Relaxed structures: Lu2O2S

In Lu2O2S, one O atom in 12 was replaced by N, F or Cl. All runs used one cell of 30 atoms, in which the atoms and the lattice relaxed.

Lu2O2S (P-3m1), relaxed in r2SCAN+D4:
{"group": "P-3m1", "cell": {"a": 3.691, "c": 6.462}, "sites": [["Lu", "2d", "1/3", "2/3", 0.2828], ["O", "2d", "1/3", "2/3", 0.6295], ["S", "1a", 0, 0, 0]]}

N substituting for O in Lu2O2S (P-3m1), 1 in 12, spin-polarized, relaxed in r2SCAN:
{"group": "P31m", "cell": {"a": 6.421, "c": 12.966}, "sites": [["Lu", "1a", 0, 0, 0.3583], ["Lu", "1a", 0, 0, 0.8594], ["Lu", "2b", "1/3", "2/3", 0.3583], ["Lu", "2b", "1/3", "2/3", 0.859], ["Lu", "3c", 0, 0.6606, 0.642], ["Lu", "3c", 0, 0.6666, 0.1418], ["N", "1a", 0, 0, 0.6788], ["O", "1a", 0, 0, 0.1852], ["O", "2b", "1/3", "2/3", 0.1851], ["O", "2b", "1/3", "2/3", 0.6869], ["O", "3c", 0, 0.6664, 0.3143], ["O", "3c", 0, 0.6679, 0.8159], ["S", "3c", 0, 0.3321, 0.499], ["S", "3c", 0, 0.3329, 0.0002]]}

N substituting for O in Lu2O2S (P-3m1), 1 in 12, spin-polarized, relaxed in PBEsol:
{"group": "P31m", "cell": {"a": 6.374, "c": 12.882}, "sites": [["Lu", "1a", 0, 0, 0.1437], ["Lu", "1a", 0, 0, 0.6421], ["Lu", "2b", "1/3", "2/3", 0.1402], ["Lu", "2b", "1/3", "2/3", 0.6421], ["Lu", "3c", 0, 0.3334, 0.8594], ["Lu", "3c", 0, 0.3357, 0.3571], ["N", "1a", 0, 0, 0.3187], ["O", "1a", 0, 0, 0.8152], ["O", "2b", "1/3", "2/3", 0.3135], ["O", "2b", "1/3", "2/3", 0.8153], ["O", "3c", 0, 0.3336, 0.6857], ["O", "3c", 0, 0.3348, 0.183], ["S", "3c", 0, 0.6671, 0.5012], ["S", "3c", 0, 0.6676, 0.9996]]}

N substituting for O in Lu2O2S (P-3m1), 1 in 12, spin-polarized, relaxed in r2SCAN+D4:
{"group": "P31m", "cell": {"a": 6.405, "c": 12.931}, "sites": [["Lu", "1a", 0, 0, 0.3584], ["Lu", "1a", 0, 0, 0.8594], ["Lu", "2b", "1/3", "2/3", 0.3584], ["Lu", "2b", "1/3", "2/3", 0.8591], ["Lu", "3c", 0, 0.6608, 0.6419], ["Lu", "3c", 0, 0.6666, 0.1417], ["N", "1a", 0, 0, 0.6788], ["O", "1a", 0, 0, 0.1851], ["O", "2b", "1/3", "2/3", 0.185], ["O", "2b", "1/3", "2/3", 0.6869], ["O", "3c", 0, 0.6664, 0.3143], ["O", "3c", 0, 0.6678, 0.816], ["S", "3c", 0, 0.3321, 0.499], ["S", "3c", 0, 0.3329, 0.0002]]}

F substituting for O in Lu2O2S (P-3m1), 1 in 12, relaxed in r2SCAN:
{"group": "P31m", "cell": {"a": 6.438, "c": 12.895}, "sites": [["F", "1a", 0, 0, 0.318], ["Lu", "1a", 0, 0, 0.1321], ["Lu", "1a", 0, 0, 0.6428], ["Lu", "2b", "1/3", "2/3", 0.143], ["Lu", "2b", "1/3", "2/3", 0.6421], ["Lu", "3c", 0, 0.3338, 0.8569], ["Lu", "3c", 0, 0.3488, 0.3607], ["O", "1a", 0, 0, 0.8152], ["O", "2b", "1/3", "2/3", 0.3156], ["O", "2b", "1/3", "2/3", 0.8145], ["O", "3c", 0, 0.3252, 0.1884], ["O", "3c", 0, 0.3339, 0.6834], ["S", "3c", 0, 0.6641, 0.0005], ["S", "3c", 0, 0.6717, 0.4972]]}

F substituting for O in Lu2O2S (P-3m1), 1 in 12, relaxed in PBEsol:
{"group": "P31m", "cell": {"a": 6.398, "c": 12.794}, "sites": [["F", "1a", 0, 0, 0.3183], ["Lu", "1a", 0, 0, 0.1313], ["Lu", "1a", 0, 0, 0.6425], ["Lu", "2b", "1/3", "2/3", 0.1424], ["Lu", "2b", "1/3", "2/3", 0.6417], ["Lu", "3c", 0, 0.3338, 0.8573], ["Lu", "3c", 0, 0.3487, 0.3612], ["O", "1a", 0, 0, 0.8156], ["O", "2b", "1/3", "2/3", 0.3159], ["O", "2b", "1/3", "2/3", 0.8148], ["O", "3c", 0, 0.3254, 0.1881], ["O", "3c", 0, 0.3339, 0.683], ["S", "3c", 0, 0.6638, 0.0004], ["S", "3c", 0, 0.6719, 0.4974]]}

F substituting for O in Lu2O2S (P-3m1), 1 in 12, relaxed in r2SCAN+D4:
{"group": "P31m", "cell": {"a": 6.422, "c": 12.86}, "sites": [["F", "1a", 0, 0, 0.682], ["Lu", "1a", 0, 0, 0.3574], ["Lu", "1a", 0, 0, 0.8679], ["Lu", "2b", "1/3", "2/3", 0.3581], ["Lu", "2b", "1/3", "2/3", 0.8571], ["Lu", "3c", 0, 0.6514, 0.6391], ["Lu", "3c", 0, 0.6662, 0.143], ["O", "1a", 0, 0, 0.1847], ["O", "2b", "1/3", "2/3", 0.1854], ["O", "2b", "1/3", "2/3", 0.6843], ["O", "3c", 0, 0.6661, 0.3166], ["O", "3c", 0, 0.6749, 0.8117], ["S", "3c", 0, 0.3283, 0.5027], ["S", "3c", 0, 0.3359, 0.9995]]}

Cl substituting for O in Lu2O2S (P-3m1), 1 in 12, relaxed in r2SCAN:
{"group": "P31m", "cell": {"a": 6.507, "c": 13.003}, "sites": [["Cl", "1a", 0, 0, 0.6762], ["Lu", "1a", 0, 0, 0.3554], ["Lu", "1a", 0, 0, 0.8751], ["Lu", "2b", "1/3", "2/3", 0.3559], ["Lu", "2b", "1/3", "2/3", 0.8596], ["Lu", "3c", 0, 0.3336, 0.1439], ["Lu", "3c", 0, 0.3776, 0.6378], ["O", "1a", 0, 0, 0.1848], ["O", "2b", "1/3", "2/3", 0.1852], ["O", "2b", "1/3", "2/3", 0.6863], ["O", "3c", 0, 0.3333, 0.3141], ["O", "3c", 0, 0.3364, 0.8163], ["S", "3c", 0, 0.666, 0.0026], ["S", "3c", 0, 0.6714, 0.4966]]}

Cl substituting for O in Lu2O2S (P-3m1), 1 in 12, relaxed in PBEsol:
{"group": "P31m", "cell": {"a": 6.465, "c": 12.887}, "sites": [["Cl", "1a", 0, 0, 0.3238], ["Lu", "1a", 0, 0, 0.1246], ["Lu", "1a", 0, 0, 0.6444], ["Lu", "2b", "1/3", "2/3", 0.1399], ["Lu", "2b", "1/3", "2/3", 0.6435], ["Lu", "3c", 0, 0.3337, 0.8566], ["Lu", "3c", 0, 0.3772, 0.363], ["O", "1a", 0, 0, 0.8157], ["O", "2b", "1/3", "2/3", 0.3137], ["O", "2b", "1/3", "2/3", 0.815], ["O", "3c", 0, 0.3336, 0.6853], ["O", "3c", 0, 0.3358, 0.1837], ["S", "3c", 0, 0.6654, 0.9974], ["S", "3c", 0, 0.6732, 0.5031]]}

Cl substituting for O in Lu2O2S (P-3m1), 1 in 12, relaxed in r2SCAN+D4:
{"group": "P31m", "cell": {"a": 6.491, "c": 12.966}, "sites": [["Cl", "1a", 0, 0, 0.3238], ["Lu", "1a", 0, 0, 0.1249], ["Lu", "1a", 0, 0, 0.6445], ["Lu", "2b", "1/3", "2/3", 0.1403], ["Lu", "2b", "1/3", "2/3", 0.6439], ["Lu", "3c", 0, 0.3336, 0.8562], ["Lu", "3c", 0, 0.3775, 0.3622], ["O", "1a", 0, 0, 0.8153], ["O", "2b", "1/3", "2/3", 0.3137], ["O", "2b", "1/3", "2/3", 0.8148], ["O", "3c", 0, 0.3334, 0.6858], ["O", "3c", 0, 0.3362, 0.1836], ["S", "3c", 0, 0.6658, 0.9974], ["S", "3c", 0, 0.6716, 0.5034]]}
